Relaxed structures: MgIrZn2O6

One point defect at a time was put into MgIrZn2O6: Ir vacancy; H interstitial. The perfect cell has 40 atoms. Its lattice was held, and the atoms relaxed.

MgIrZn2O6 (R3), relaxed in r2SCAN:
{"group": "R3", "cell": {"a": 5.158, "c": 13.572}, "sites": [["Ir", "3a", 0, 0, 0.4949], ["Mg", "3a", 0, 0, 0.9998], ["O", "9b", 0.0029, 0.3689, 0.2375], ["O", "9b", 0.0446, 0.684, 0.0751], ["Zn", "3a", 0, 0, 0.2782], ["Zn", "3a", 0, 0, 0.7801]]}

MgIrZn2O6 (R3), relaxed in r2SCAN+rVV10+SOC:
{"group": "R3", "cell": {"a": 5.145, "c": 13.531}, "sites": [["Ir", "3a", 0, 0, 0.5049], ["Mg", "3a", 0, 0, 0], ["O", "9b", 0.0171, 0.7113, 0.5921], ["O", "9b", 0.0347, 0.3351, 0.096], ["Zn", "3a", 0, 0, 0.2195], ["Zn", "3a", 0, 0, 0.7208]]}

A neutral Ir vacancy in MgIrZn2O6 (R3), 40-atom cell, relaxed in r2SCAN:
{"group": "R3", "cell": {"a": 10.316, "c": 13.572}, "sites": [["Ir", "9b", 0.005, 0.495, 0.5037], ["Mg", "3a", 0, 0, 0.9939], ["Mg", "9b", 0.0146, 0.5097, 0.9989], ["O", "9b", 0.0001, 0.6368, 0.5909], ["O", "9b", 0.0012, 0.3425, 0.4275], ["O", "9b", 0.0032, 0.1754, 0.9138], ["O", "9b", 0.0231, 0.8272, 0.7562], ["O", "9b", 0.0294, 0.8309, 0.4372], ["O", "9b", 0.163, 0.4779, 0.9256], ["O", "9b", 0.1674, 0.1467, 0.0975], ["O", "9b", 0.1707, 0.0176, 0.6121], ["Zn", "3a", 0, 0, 0.2122], ["Zn", "3a", 0, 0, 0.6798], ["Zn", "9b", 0.0382, 0.5261, 0.2185], ["Zn", "9b", 0.1609, 0.8199, 0.067]]}

A neutral Ir vacancy in MgIrZn2O6 (R3), 40-atom cell, relaxed in PBEsol:
{"group": "R3", "cell": {"a": 10.324, "c": 13.53}, "sites": [["Ir", "9b", 0.0043, 0.494, 0.5033], ["Mg", "3a", 0, 0, 0.9931], ["Mg", "9b", 0.0146, 0.5105, 0.999], ["O", "9b", 0.0002, 0.3421, 0.4263], ["O", "9b", 0.0008, 0.6358, 0.5915], ["O", "9b", 0.0021, 0.1753, 0.9129], ["O", "9b", 0.024, 0.8272, 0.7553], ["O", "9b", 0.029, 0.8311, 0.4383], ["O", "9b", 0.1632, 0.4784, 0.9255], ["O", "9b", 0.1673, 0.1462, 0.0974], ["O", "9b", 0.1704, 0.0165, 0.6127], ["Zn", "3a", 0, 0, 0.2121], ["Zn", "3a", 0, 0, 0.6802], ["Zn", "9b", 0.0369, 0.526, 0.2195], ["Zn", "9b", 0.16, 0.8193, 0.0674]]}

A neutral Ir vacancy in MgIrZn2O6 (R3), 40-atom cell, relaxed in r2SCAN+rVV10+SOC:
{"group": "R3", "cell": {"a": 10.29, "c": 13.531}, "sites": [["Ir", "9b", 0.0055, 0.4955, 0.5037], ["Mg", "3a", 0, 0, 0.9943], ["Mg", "9b", 0.014, 0.5099, 0.9992], ["O", "9b", 0.0003, 0.6371, 0.5913], ["O", "9b", 0.0023, 0.3436, 0.4268], ["O", "9b", 0.0029, 0.1749, 0.9141], ["O", "9b", 0.0214, 0.8269, 0.756], ["O", "9b", 0.0293, 0.8327, 0.4373], ["O", "9b", 0.1626, 0.4776, 0.9258], ["O", "9b", 0.1675, 0.1476, 0.0976], ["O", "9b", 0.1704, 0.0185, 0.6109], ["Zn", "3a", 0, 0, 0.2126], ["Zn", "3a", 0, 0, 0.6806], ["Zn", "9b", 0.038, 0.526, 0.2187], ["Zn", "9b", 0.1623, 0.8201, 0.0669]]}

A neutral H interstitial in MgIrZn2O6 (R3), 40-atom cell, relaxed in r2SCAN:
41
Lattice="-5.1579 2.9779 -4.5239 5.1579 2.9779 -4.5239 0 -5.9558 -4.5239" pbc="T T T"
Ir 0.012 2.974 -11.278
O -0.928 -1.615 -10.307
O 1.901 -0.051 -10.176
O -0.867 1.712 -10.208
Zn -0.02 0.022 -9.741
Mg -5.085 -2.972 -8.995
Mg -0.013 -2.969 -8.98
Mg -2.542 1.508 -8.993
Zn 2.645 -1.44 -8.466
O 3.45 -3.165 -7.997
O -1.745 -3.125 -7.954
O -1.42 0.066 -8.028
O -1.841 3.096 -7.979
O 1.065 4.539 -7.973
O -4.426 -1.371 -7.938
O 3.639 0.136 -7.949
O 0.911 1.303 -7.911
O 0.799 -1.458 -7.844
Zn -2.54 -1.422 -7.399
Zn 0.024 2.976 -7.404
Ir 0.065 0.012 -6.757
H 1.511 -2.314 -6.579
O 1.816 -2.881 -5.816
O -0.937 -1.309 -5.751
O -3.486 -0.134 -5.77
O -0.676 1.51 -5.788
O 4.514 1.516 -5.764
O -3.489 3.17 -5.783
O -0.991 -4.579 -5.664
O 1.682 3.171 -5.708
O 1.58 -0.09 -5.644
Zn -2.565 1.519 -5.269
Zn 2.631 1.502 -5.257
Zn -0.06 -2.945 -5.064
Mg -2.563 -1.419 -4.45
O 0.877 -1.708 -3.425
O -1.82 0.16 -3.439
O 1.046 1.591 -3.445
Zn 0.054 -0.012 -2.948
Ir -2.56 1.512 -2.298
Ir 2.617 1.495 -2.324

A neutral H interstitial in MgIrZn2O6 (R3), 40-atom cell, relaxed in PBEsol:
41
Lattice="-5.1621 2.9803 -4.5101 5.1621 2.9803 -4.5101 0 -5.9606 -4.5101" pbc="T T T"
Ir 0.015 2.982 -11.243
O -0.938 -1.609 -10.267
O -0.866 1.72 -10.167
O 1.896 -0.061 -10.131
Zn -0.026 0.03 -9.742
Mg -5.089 -2.975 -8.968
Mg -0.015 -2.967 -8.953
Mg -2.54 1.507 -8.969
Zn 2.655 -1.437 -8.434
O 3.45 -3.17 -7.975
O -1.407 0.055 -8.007
O -1.749 -3.128 -7.919
O -4.43 -1.37 -7.91
O 3.646 0.138 -7.918
O 0.916 1.294 -7.877
O -1.844 3.1 -7.938
O 1.066 4.538 -7.944
O 0.822 -1.488 -7.769
Zn -2.541 -1.421 -7.401
Zn 0.025 2.971 -7.398
Ir -2.565 -4.449 -6.795
Ir 0.07 0.007 -6.729
H 1.477 -2.306 -6.604
O 1.815 -2.884 -5.815
O -3.492 -0.131 -5.751
O -0.676 1.508 -5.772
O -3.488 3.18 -5.756
O -0.933 -1.306 -5.725
O 4.519 1.514 -5.744
O 1.68 3.173 -5.693
O -1.001 -4.58 -5.638
O 1.581 -0.082 -5.606
Zn -2.566 1.523 -5.273
Zn 2.635 1.509 -5.252
Zn -0.054 -2.949 -5.056
Mg -2.566 -1.421 -4.439
O 0.882 -1.708 -3.415
O -1.822 0.164 -3.426
O 1.045 1.59 -3.43
Zn 0.054 -0.015 -2.97
Ir 2.613 1.501 -2.313

A neutral H interstitial in MgIrZn2O6 (R3), 40-atom cell, relaxed in r2SCAN+rVV10+SOC:
41
Lattice="-5.1449 2.9704 -4.5105 5.1449 2.9704 -4.5105 0 -5.9408 -4.5105" pbc="T T T"
Ir 0.012 2.967 -11.244
O -0.922 -1.609 -10.272
O -0.872 1.707 -10.178
O 1.895 -0.052 -10.145
Zn -0.02 0.027 -9.704
Mg -5.074 -2.967 -8.963
Mg -0.013 -2.964 -8.953
Mg -2.536 1.506 -8.964
Zn 2.638 -1.434 -8.439
O 3.442 -3.15 -7.968
O -1.42 0.066 -8.008
O -1.833 3.098 -7.964
O 1.062 4.521 -7.958
O -1.743 -3.115 -7.937
O -4.417 -1.37 -7.918
O 3.626 0.138 -7.926
O 0.907 1.295 -7.899
O 0.797 -1.463 -7.816
Zn -2.534 -1.418 -7.374
Zn 0.026 2.963 -7.377
Ir 0.065 0.01 -6.737
H 1.504 -2.305 -6.565
O 1.813 -2.872 -5.798
O -3.471 -0.137 -5.758
O -0.675 1.516 -5.779
O 4.503 1.523 -5.752
O -3.481 3.159 -5.765
O -0.939 -1.309 -5.738
O 1.677 3.156 -5.694
O -0.984 -4.568 -5.649
O 1.579 -0.091 -5.629
Zn -2.555 1.512 -5.238
Zn 2.627 1.495 -5.233
Zn -0.057 -2.936 -5.046
Mg -2.555 -1.416 -4.437
O 0.873 -1.704 -3.423
O -1.814 0.163 -3.441
O 1.045 1.586 -3.433
Zn 0.052 -0.013 -2.921
Ir -2.553 1.508 -2.292
Ir 2.611 1.492 -2.311
